Relaxed structures: Al2S3

Biaxial strain was applied to Al2S3 in the (0001) plane. Positive strain is tensile. The atoms and the rest of the lattice relaxed, so that the only stress is the imposed one.

Al2S3 (R-3c), +1% biaxial strain in the (0001) plane, relaxed in PBE (VASP):
{"group": "R-3c", "cell": {"a": 6.134, "c": 16.361}, "sites": [["Al", "12c", 0, 0, 0.151], ["S", "18e", 0, 0.3051, 0.75]]}

Al2S3 (R-3c), +2% biaxial strain in the (0001) plane, relaxed in PBE (VASP):
{"group": "R-3c", "cell": {"a": 6.195, "c": 16.269}, "sites": [["Al", "12c", 0, 0, 0.1506], ["S", "18e", 0, 0.3044, 0.75]]}

Al2S3 (R-3c), +3% biaxial strain in the (0001) plane, relaxed in PBE (VASP):
{"group": "R-3c", "cell": {"a": 6.256, "c": 16.178}, "sites": [["Al", "12c", 0, 0, 0.1504], ["S", "18e", 0, 0.3037, 0.25]]}

Al2S3 (R-3c), +3% biaxial strain in the (0001) plane, other dimensions held, relaxed in PBE (VASP):
{"group": "R-3c", "cell": {"a": 6.256, "c": 16.455}, "sites": [["Al", "12c", 0, 0, 0.1509], ["S", "18e", 0, 0.3036, 0.25]]}
